Relaxed structures: BaRhSi

In BaRhSi, every Rh atom was replaced by Ge or Pt. Each began in the structure of BaRhSi, and the atoms and the lattice relaxed within its symmetry.

BaRhSi (P213), relaxed in PBEsol (GPAW):
{"group": "P2_13", "cell": {"a": 6.592}, "sites": [["Ba", "4a", 0.1061, 0.1061, 0.1061], ["Rh", "4a", 0.1571, 0.3429, 0.6571], ["Si", "4a", 0.1003, 0.6003, 0.8997]]}

BaGeSi (P213), relaxed in r2SCAN (VASP):
{"group": "P2_13", "cell": {"a": 6.836}, "sites": [["Ba", "4a", 0.1275, 0.1275, 0.1275], ["Ge", "4a", 0.1709, 0.3291, 0.6709], ["Si", "4a", 0.0777, 0.5777, 0.9223]]}

BaPtSi (P213), relaxed in r2SCAN (VASP):
{"group": "P2_13", "cell": {"a": 6.677}, "sites": [["Ba", "4a", 0.1136, 0.1136, 0.1136], ["Pt", "4a", 0.1557, 0.3443, 0.6557], ["Si", "4a", 0.0974, 0.5974, 0.9026]]}

BaPtSi (P213), held on the lattice of BaRhSi, relaxed in r2SCAN (VASP):
{"group": "P2_13", "cell": {"a": 6.641}, "sites": [["Ba", "4a", 0.114, 0.114, 0.114], ["Pt", "4a", 0.1563, 0.3437, 0.6563], ["Si", "4a", 0.0968, 0.5968, 0.9032]]}

BaPtSi (P213), held on the lattice of BaRhSi, relaxed in PBEsol (GPAW):
{"group": "P2_13", "cell": {"a": 6.592}, "sites": [["Ba", "4a", 0.1157, 0.1157, 0.1157], ["Pt", "4a", 0.1578, 0.3422, 0.6578], ["Si", "4a", 0.0954, 0.5954, 0.9046]]}
